Relaxed structures: Ta2C

Biaxial strain was applied to Ta2C in the (0001) plane. Positive strain is tensile. The atoms and the rest of the lattice relaxed, so that the only stress is the imposed one.

Ta2C (P-3m1), relaxed in RPBE (VASP):
{"group": "P-3m1", "cell": {"a": 3.137, "c": 4.985}, "sites": [["C", "1a", 0, 0, 0], ["Ta", "2d", "1/3", "2/3", 0.2527]]}

Ta2C (P-3m1), -1.2% biaxial strain in the (0001) plane, relaxed in PBEsol (our DFT code):
{"group": "P-3m1", "cell": {"a": 3.058, "c": 4.957}, "sites": [["C", "1a", 0, 0, 0], ["Ta", "2d", "1/3", "2/3", 0.2535]]}

Ta2C (P-3m1), -1.2% biaxial strain in the (0001) plane, relaxed in RPBE (VASP):
{"group": "P-3m1", "cell": {"a": 3.1, "c": 5.019}, "sites": [["C", "1a", 0, 0, 0], ["Ta", "2d", "1/3", "2/3", 0.2533]]}

Ta2C (P-3m1), -1.2% biaxial strain in the (0001) plane, relaxed in r2SCAN (our DFT code):
{"group": "P-3m1", "cell": {"a": 3.073, "c": 4.976}, "sites": [["C", "1a", 0, 0, 0], ["Ta", "2d", "1/3", "2/3", 0.2539]]}

Ta2C (P-3m1), -2.4% biaxial strain in the (0001) plane, relaxed in PBEsol (our DFT code):
{"group": "P-3m1", "cell": {"a": 3.021, "c": 4.992}, "sites": [["C", "1a", 0, 0, 0], ["Ta", "2d", "1/3", "2/3", 0.2541]]}

Ta2C (P-3m1), -2.4% biaxial strain in the (0001) plane, relaxed in RPBE (VASP):
{"group": "P-3m1", "cell": {"a": 3.062, "c": 5.055}, "sites": [["C", "1a", 0, 0, 0], ["Ta", "2d", "1/3", "2/3", 0.2538]]}

Ta2C (P-3m1), -2.4% biaxial strain in the (0001) plane, relaxed in r2SCAN (our DFT code):
{"group": "P-3m1", "cell": {"a": 3.036, "c": 5.012}, "sites": [["C", "1a", 0, 0, 0], ["Ta", "2d", "1/3", "2/3", 0.2544]]}

Ta2C (P-3m1), -3.6% biaxial strain in the (0001) plane, relaxed in PBEsol (our DFT code):
{"group": "P-3m1", "cell": {"a": 2.984, "c": 5.028}, "sites": [["C", "1a", 0, 0, 0], ["Ta", "2d", "1/3", "2/3", 0.2547]]}

Ta2C (P-3m1), -3.6% biaxial strain in the (0001) plane, relaxed in RPBE (VASP):
{"group": "P-3m1", "cell": {"a": 3.024, "c": 5.091}, "sites": [["C", "1a", 0, 0, 0], ["Ta", "2d", "1/3", "2/3", 0.2544]]}

Ta2C (P-3m1), -3.6% biaxial strain in the (0001) plane, relaxed in r2SCAN (our DFT code):
{"group": "P-3m1", "cell": {"a": 2.998, "c": 5.047}, "sites": [["C", "1a", 0, 0, 0], ["Ta", "2d", "1/3", "2/3", 0.2549]]}

Ta2C (P-3m1), -3.6% biaxial strain in the (0001) plane, other dimensions held, relaxed in PBEsol (our DFT code):
{"group": "P-3m1", "cell": {"a": 2.984, "c": 4.922}, "sites": [["C", "1a", 0, 0, 0], ["Ta", "2d", "1/3", "2/3", 0.2561]]}

Ta2C (P-3m1), -3.6% biaxial strain in the (0001) plane, other dimensions held, relaxed in RPBE (VASP):
{"group": "P-3m1", "cell": {"a": 3.024, "c": 4.985}, "sites": [["C", "1a", 0, 0, 0], ["Ta", "2d", "1/3", "2/3", 0.2558]]}

Ta2C (P-3m1), -3.6% biaxial strain in the (0001) plane, other dimensions held, relaxed in r2SCAN (our DFT code):
{"group": "P-3m1", "cell": {"a": 2.998, "c": 4.943}, "sites": [["C", "1a", 0, 0, 0], ["Ta", "2d", "1/3", "2/3", 0.2562]]}
